Relaxed structures: CaPd4In2Sn

In CaPd4In2Sn, every Pd atom was replaced by Cu, Pt or Au. Each began in the structure of CaPd4In2Sn, and the atoms and the lattice relaxed within its symmetry.

CaPd4In2Sn (R-3m), relaxed in SOGGA (VASP):
{"group": "R-3m", "cell": {"a": 4.663, "c": 22.699}, "sites": [["Ca", "3a", 0, 0, 0], ["In", "6c", 0, 0, 0.2547], ["Pd", "6c", 0, 0, 0.1314], ["Pd", "6c", 0, 0, 0.3828], ["Sn", "3b", 0, 0, 0.5]]}

CaPd4In2Sn (R-3m), relaxed in HSE06 (our DFT code):
{"group": "R-3m", "cell": {"a": 4.744, "c": 22.793}, "sites": [["Ca", "3a", 0, 0, 0], ["In", "6c", 0, 0, 0.2546], ["Pd", "6c", 0, 0, 0.1321], ["Pd", "6c", 0, 0, 0.383], ["Sn", "3b", 0, 0, 0.5]]}

CaPd4In2Sn (R-3m), relaxed in HSE03 (our DFT code):
{"group": "R-3m", "cell": {"a": 4.748, "c": 22.827}, "sites": [["Ca", "3a", 0, 0, 0], ["In", "6c", 0, 0, 0.2546], ["Pd", "6c", 0, 0, 0.1321], ["Pd", "6c", 0, 0, 0.383], ["Sn", "3b", 0, 0, 0.5]]}

CaCu4In2Sn (R-3m), unstable to distortion according to a learned potential, relaxed in SOGGA (VASP):
{"group": "R-3m", "cell": {"a": 4.376, "c": 26.997}, "sites": [["Ca", "3a", 0, 0, 0], ["Cu", "6c", 0, 0, 0.1134], ["Cu", "6c", 0, 0, 0.405], ["In", "6c", 0, 0, 0.2547], ["Sn", "3b", 0, 0, 0.5]]}

CaCu4In2Sn (R-3m), unstable to distortion according to a learned potential, relaxed in r2SCAN (our DFT code):
{"group": "R-3m", "cell": {"a": 4.405, "c": 27.819}, "sites": [["Ca", "3a", 0, 0, 0], ["Cu", "6c", 0, 0, 0.1117], ["Cu", "6c", 0, 0, 0.408], ["In", "6c", 0, 0, 0.2554], ["Sn", "3b", 0, 0, 0.5]]}

CaCu4In2Sn (R-3m), unstable to distortion according to a learned potential, relaxed in HSE06 (our DFT code):
{"group": "R-3m", "cell": {"a": 4.454, "c": 27.835}, "sites": [["Ca", "3a", 0, 0, 0], ["Cu", "6c", 0, 0, 0.1131], ["Cu", "6c", 0, 0, 0.4062], ["In", "6c", 0, 0, 0.2544], ["Sn", "3b", 0, 0, 0.5]]}

CaCu4In2Sn (R-3m), unstable to distortion according to a learned potential, relaxed in HSE03 (our DFT code):
{"group": "R-3m", "cell": {"a": 4.459, "c": 27.839}, "sites": [["Ca", "3a", 0, 0, 0], ["Cu", "6c", 0, 0, 0.113], ["Cu", "6c", 0, 0, 0.406], ["In", "6c", 0, 0, 0.2545], ["Sn", "3b", 0, 0, 0.5]]}

CaPt4In2Sn (R-3m), unstable to distortion according to a learned potential, relaxed in SOGGA (VASP):
{"group": "R-3m", "cell": {"a": 4.67, "c": 22.917}, "sites": [["Ca", "3a", 0, 0, 0], ["In", "6c", 0, 0, 0.2572], ["Pt", "6c", 0, 0, 0.1331], ["Pt", "6c", 0, 0, 0.3861], ["Sn", "3b", 0, 0, 0.5]]}

CaPt4In2Sn (R-3m), unstable to distortion according to a learned potential, relaxed in r2SCAN (our DFT code) (doubtful: it relaxed to a cell whose proportions differ from the given one's by over 8%):
{"group": "R-3m", "cell": {"a": 4.587, "c": 25.637}, "sites": [["Ca", "3a", 0, 0, 0], ["In", "6c", 0, 0, 0.2544], ["Pt", "6c", 0, 0, 0.1341], ["Pt", "6c", 0, 0, 0.3981], ["Sn", "3b", 0, 0, 0.5]]}

CaPt4In2Sn (R-3m), unstable to distortion according to a learned potential, relaxed in HSE06 (our DFT code):
{"group": "R-3m", "cell": {"a": 4.733, "c": 23.004}, "sites": [["Ca", "3a", 0, 0, 0], ["In", "6c", 0, 0, 0.2574], ["Pt", "6c", 0, 0, 0.1342], ["Pt", "6c", 0, 0, 0.3865], ["Sn", "3b", 0, 0, 0.5]]}

CaPt4In2Sn (R-3m), unstable to distortion according to a learned potential, relaxed in HSE03 (our DFT code):
{"group": "R-3m", "cell": {"a": 4.738, "c": 23.029}, "sites": [["Ca", "3a", 0, 0, 0], ["In", "6c", 0, 0, 0.2574], ["Pt", "6c", 0, 0, 0.1343], ["Pt", "6c", 0, 0, 0.3865], ["Sn", "3b", 0, 0, 0.5]]}

CaAu4In2Sn (R-3m), relaxed in SOGGA (VASP):
{"group": "R-3m", "cell": {"a": 4.78, "c": 24.777}, "sites": [["Au", "6c", 0, 0, 0.1257], ["Au", "6c", 0, 0, 0.3833], ["Ca", "3a", 0, 0, 0], ["In", "6c", 0, 0, 0.2558], ["Sn", "3b", 0, 0, 0.5]]}

CaAu4In2Sn (R-3m), relaxed in HSE06 (our DFT code):
{"group": "R-3m", "cell": {"a": 4.851, "c": 25.474}, "sites": [["Au", "6c", 0, 0, 0.1241], ["Au", "6c", 0, 0, 0.3844], ["Ca", "3a", 0, 0, 0], ["In", "6c", 0, 0, 0.2556], ["Sn", "3b", 0, 0, 0.5]]}

CaAu4In2Sn (R-3m), relaxed in HSE03 (our DFT code):
{"group": "R-3m", "cell": {"a": 4.849, "c": 25.624}, "sites": [["Au", "6c", 0, 0, 0.124], ["Au", "6c", 0, 0, 0.3844], ["Ca", "3a", 0, 0, 0], ["In", "6c", 0, 0, 0.2554], ["Sn", "3b", 0, 0, 0.5]]}

CaCu4In2Sn (R-3m), held on the lattice of CaPd4In2Sn, relaxed in PBEsol (our DFT code):
{"group": "R-3m", "cell": {"a": 4.684, "c": 22.758}, "sites": [["Ca", "3a", 0, 0, 0], ["Cu", "6c", 0, 0, 0.1303], ["Cu", "6c", 0, 0, 0.3844], ["In", "6c", 0, 0, 0.2567], ["Sn", "3b", 0, 0, 0.5]]}

CaCu4In2Sn (R-3m), held on the lattice of CaPd4In2Sn, relaxed in SOGGA (VASP):
{"group": "R-3m", "cell": {"a": 4.664, "c": 22.696}, "sites": [["Ca", "3a", 0, 0, 0], ["Cu", "6c", 0, 0, 0.1302], ["Cu", "6c", 0, 0, 0.3841], ["In", "6c", 0, 0, 0.2562], ["Sn", "3b", 0, 0, 0.5]]}

CaCu4In2Sn (R-3m), held on the lattice of CaPd4In2Sn, relaxed in r2SCAN (our DFT code):
{"group": "R-3m", "cell": {"a": 4.716, "c": 22.994}, "sites": [["Ca", "3a", 0, 0, 0], ["Cu", "6c", 0, 0, 0.1296], ["Cu", "6c", 0, 0, 0.3864], ["In", "6c", 0, 0, 0.2571], ["Sn", "3b", 0, 0, 0.5]]}

CaCu4In2Sn (R-3m), held on the lattice of CaPd4In2Sn, relaxed in HSE06 (our DFT code):
{"group": "R-3m", "cell": {"a": 4.744, "c": 22.793}, "sites": [["Ca", "3a", 0, 0, 0], ["Cu", "6c", 0, 0, 0.1302], ["Cu", "6c", 0, 0, 0.3832], ["In", "6c", 0, 0, 0.2561], ["Sn", "3b", 0, 0, 0.5]]}

CaCu4In2Sn (R-3m), held on the lattice of CaPd4In2Sn, relaxed in HSE03 (our DFT code):
{"group": "R-3m", "cell": {"a": 4.748, "c": 22.827}, "sites": [["Ca", "3a", 0, 0, 0], ["Cu", "6c", 0, 0, 0.1303], ["Cu", "6c", 0, 0, 0.3832], ["In", "6c", 0, 0, 0.256], ["Sn", "3b", 0, 0, 0.5]]}
